Relaxed structures: HfTiNiSi2

Films of HfTiNiSi2 with (100) faces were cut to different thicknesses. Each has the bulk's composition, and bare surfaces. The in-plane lattice was held at the bulk's, and all atoms relaxed.

HfTiNiSi2 (I-4m2), relaxed in r2SCAN:
{"group": "I-4m2", "cell": {"a": 3.805, "c": 10.512}, "sites": [["Hf", "2a", 0, 0, 0], ["Ni", "2c", 0, 0.5, 0.25], ["Si", "4e", 0, 0, 0.3912], ["Ti", "2d", 0, 0.5, 0.75]]}

HfTiNiSi2 (I-4m2), relaxed in r2SCAN+rVV10:
{"group": "I-4m2", "cell": {"a": 3.795, "c": 10.495}, "sites": [["Hf", "2a", 0, 0, 0], ["Ni", "2c", 0, 0.5, 0.25], ["Si", "4e", 0, 0, 0.3913], ["Ti", "2d", 0, 0.5, 0.75]]}

The (100) surface of HfTiNiSi2 (I-4m2), 3.8 Å film, relaxed in r2SCAN:
10
Lattice="3.805 0 0 0 10.5136 0 0 0 14.8912" pbc="T T F"
Ti 0 8.011 5.765
Si 1.903 9.629 5.868
Si 1.903 1.351 6.993
Hf 1.903 4.834 7.232
Ni 1.903 7.716 7.335
Ni 0 2.459 7.556
Hf 0 10.09 7.659
Si 0 6.608 7.899
Si 0 4.373 9.024
Ti 1.903 2.754 9.126

The (100) surface of HfTiNiSi2 (I-4m2), 3.8 Å film, relaxed in PBEsol:
10
Lattice="3.781 0 0 0 10.4891 0 0 0 14.8912" pbc="T T F"
Ti 0 7.903 5.883
Si 1.89 9.55 5.893
Si 1.89 1.353 6.858
Hf 1.89 4.891 7.221
Ni 0 2.525 7.405
Ni 1.89 7.77 7.486
Hf 0 10.136 7.67
Si 0 6.598 8.033
Ti 1.89 2.658 9.008
Si 0 4.306 8.999

The (100) surface of HfTiNiSi2 (I-4m2), 3.8 Å film, relaxed in r2SCAN+rVV10:
10
Lattice="3.7953 0 0 0 10.4933 0 0 0 14.8912" pbc="T T F"
Ti 0 7.974 5.785
Si 1.898 9.602 5.868
Si 1.898 1.354 6.96
Hf 1.898 4.837 7.227
Ni 1.898 7.713 7.359
Ni 0 2.466 7.532
Hf 0 10.084 7.664
Si 0 6.601 7.931
Si 0 4.355 9.024
Ti 1.898 2.727 9.107

The (100) surface of HfTiNiSi2 (I-4m2), 5.7 Å film, relaxed in r2SCAN:
15
Lattice="3.805 0 0 0 10.5136 0 0 0 16.7825" pbc="T T F"
Ti 0 7.762 6.127
Si 1.903 1.125 6.392
Si 1.903 9.328 6.524
Ni 0 2.463 6.804
Hf 1.903 5.438 6.848
Ti 1.903 2.597 8.391
Si 0 4.239 8.391
Si 0 6.676 8.391
Ni 1.903 7.966 8.391
Hf 0 10.401 8.391
Hf 1.903 5.438 9.935
Ni 0 2.463 9.979
Si 1.903 9.328 10.259
Si 1.903 1.125 10.39
Ti 0 7.762 10.656

The (100) surface of HfTiNiSi2 (I-4m2), 5.7 Å film, relaxed in PBEsol:
15
Lattice="3.781 0 0 0 10.4891 0 0 0 16.7825" pbc="T T F"
Ti 0 7.736 6.149
Si 1.89 1.127 6.391
Si 1.89 9.305 6.527
Ni 0 2.46 6.801
Hf 1.89 5.427 6.855
Ti 1.89 2.587 8.391
Si 0 4.223 8.391
Si 0 6.662 8.391
Ni 1.89 7.956 8.391
Hf 0 10.377 8.391
Hf 1.89 5.427 9.927
Ni 0 2.46 9.981
Si 1.89 9.305 10.255
Si 1.89 1.127 10.392
Ti 0 7.736 10.633

The (100) surface of HfTiNiSi2 (I-4m2), 5.7 Å film, relaxed in r2SCAN+rVV10:
15
Lattice="3.7953 0 0 0 10.4933 0 0 0 16.7825" pbc="T T F"
Ti 0 7.742 6.127
Si 1.898 1.125 6.388
Si 1.898 9.309 6.525
Ni 0 2.464 6.802
Hf 1.898 5.424 6.848
Ti 1.898 2.589 8.391
Si 0 4.23 8.391
Si 0 6.662 8.391
Ni 1.898 7.954 8.391
Hf 0 10.383 8.391
Hf 1.898 5.424 9.935
Ni 0 2.464 9.98
Si 1.898 9.309 10.258
Si 1.898 1.125 10.394
Ti 0 7.742 10.656

The (100) surface of HfTiNiSi2 (I-4m2), 7.6 Å film, relaxed in r2SCAN:
20
Lattice="3.805 0 0 0 10.5136 0 0 0 18.6737" pbc="T T F"
Ti 0 7.711 6.164
Si 1.903 1.087 6.321
Si 1.903 9.289 6.496
Ni 0 2.456 6.767
Hf 1.903 5.375 6.878
Ti 1.903 2.682 8.204
Hf 0 10.5 8.3
Si 0 6.581 8.419
Ni 1.903 7.908 8.44
Si 0 4.237 8.522
Ni 0 2.651 10.234
Si 1.903 9.493 10.152
Si 1.903 1.324 10.255
Hf 1.903 5.243 10.373
Ti 0 7.939 10.47
Hf 0 0.118 11.796
Ni 1.903 7.713 11.907
Si 0 4.033 12.178
Si 0 6.344 12.353
Ti 1.903 2.454 12.51

The (100) surface of HfTiNiSi2 (I-4m2), 7.6 Å film, relaxed in PBEsol:
20
Lattice="3.781 0 0 0 10.4891 0 0 0 18.6737" pbc="T T F"
Ti 0 7.676 6.199
Si 1.89 1.086 6.321
Si 1.89 9.261 6.521
Ni 0 2.461 6.738
Hf 1.89 5.352 6.902
Ti 1.89 2.689 8.193
Hf 0 10.484 8.312
Si 0 6.567 8.446
Ni 1.89 7.889 8.443
Si 0 4.226 8.539
Si 1.89 9.47 10.135
Si 1.89 1.322 10.228
Ni 0 2.645 10.231
Hf 1.89 5.239 10.362
Ti 0 7.934 10.481
Hf 0 0.107 11.772
Ni 1.89 7.706 11.936
Si 0 4.016 12.152
Si 0 6.33 12.353
Ti 1.89 2.431 12.475

The (100) surface of HfTiNiSi2 (I-4m2), 7.6 Å film, relaxed in r2SCAN+rVV10:
20
Lattice="3.7953 0 0 0 10.4933 0 0 0 18.6737" pbc="T T F"
Ti 0 7.691 6.163
Si 1.898 1.091 6.321
Si 1.898 9.274 6.496
Ni 0 2.465 6.77
Hf 1.898 5.351 6.879
Ti 1.898 2.675 8.21
Hf 0 10.482 8.303
Si 0 6.566 8.416
Ni 1.898 7.891 8.437
Si 0 4.228 8.531
Si 1.898 9.474 10.143
Ni 0 2.645 10.237
Si 1.898 1.319 10.258
Hf 1.898 5.235 10.371
Ti 0 7.922 10.464
Hf 0 0.104 11.795
Ni 1.898 7.711 11.903
Si 0 4.027 12.178
Si 0 6.338 12.353
Ti 1.898 2.444 12.511

The (100) surface of HfTiNiSi2 (I-4m2), 9.5 Å film, relaxed in r2SCAN:
25
Lattice="3.805 0 0 0 10.5136 0 0 0 20.565" pbc="T T F"
Ti 0 7.743 6.143
Si 1.903 1.169 6.423
Si 1.903 9.355 6.445
Ni 0 2.54 6.887
Hf 1.903 5.135 7.012
Si 0 6.551 8.301
Ti 1.903 2.639 8.409
Ni 1.903 7.978 8.357
Hf 0 10.446 8.363
Si 0 4.202 8.838
Si 1.903 1.083 10.282
Ni 0 2.311 10.282
Hf 1.903 5.707 10.282
Ti 0 7.951 10.282
Si 1.903 9.365 10.282
Si 0 4.202 11.727
Ti 1.903 2.639 12.156
Ni 1.903 7.978 12.208
Hf 0 10.446 12.202
Si 0 6.551 12.264
Hf 1.903 5.135 13.553
Ni 0 2.54 13.678
Si 1.903 1.169 14.141
Si 1.903 9.355 14.12
Ti 0 7.743 14.422

The (100) surface of HfTiNiSi2 (I-4m2), 9.5 Å film, relaxed in PBEsol:
25
Lattice="3.781 0 0 0 10.4891 0 0 0 20.565" pbc="T T F"
Ti 0 7.732 6.168
Si 1.89 1.187 6.462
Si 1.89 9.345 6.469
Ni 0 2.558 6.92
Hf 1.89 5.092 7.045
Si 0 6.541 8.3
Ti 1.89 2.643 8.448
Ni 1.89 7.954 8.36
Hf 0 10.408 8.378
Si 0 4.201 8.901
Si 1.89 1.059 10.282
Ni 0 2.273 10.282
Hf 1.89 5.7 10.282
Ti 0 7.923 10.282
Si 1.89 9.327 10.282
Si 0 4.201 11.664
Ti 1.89 2.643 12.117
Ni 1.89 7.954 12.205
Hf 0 10.408 12.187
Si 0 6.541 12.265
Hf 1.89 5.092 13.52
Ni 0 2.558 13.645
Si 1.89 1.187 14.103
Si 1.89 9.345 14.096
Ti 0 7.732 14.397

The (100) surface of HfTiNiSi2 (I-4m2), 9.5 Å film, relaxed in r2SCAN+rVV10:
25
Lattice="3.7953 0 0 0 10.4933 0 0 0 20.565" pbc="T T F"
Ti 0 7.726 6.145
Si 1.898 1.174 6.428
Si 1.898 9.341 6.449
Ni 0 2.546 6.898
Hf 1.898 5.116 7.018
Si 0 6.539 8.301
Ti 1.898 2.633 8.42
Ni 1.898 7.962 8.359
Hf 0 10.423 8.369
Si 0 4.196 8.853
Si 1.898 1.074 10.282
Ni 0 2.299 10.282
Hf 1.898 5.699 10.282
Ti 0 7.933 10.282
Si 1.898 9.342 10.282
Si 0 4.196 11.712
Ti 1.898 2.633 12.145
Ni 1.898 7.962 12.206
Hf 0 10.423 12.196
Si 0 6.539 12.264
Hf 1.898 5.116 13.547
Ni 0 2.546 13.667
Si 1.898 1.174 14.137
Si 1.898 9.341 14.116
Ti 0 7.726 14.42
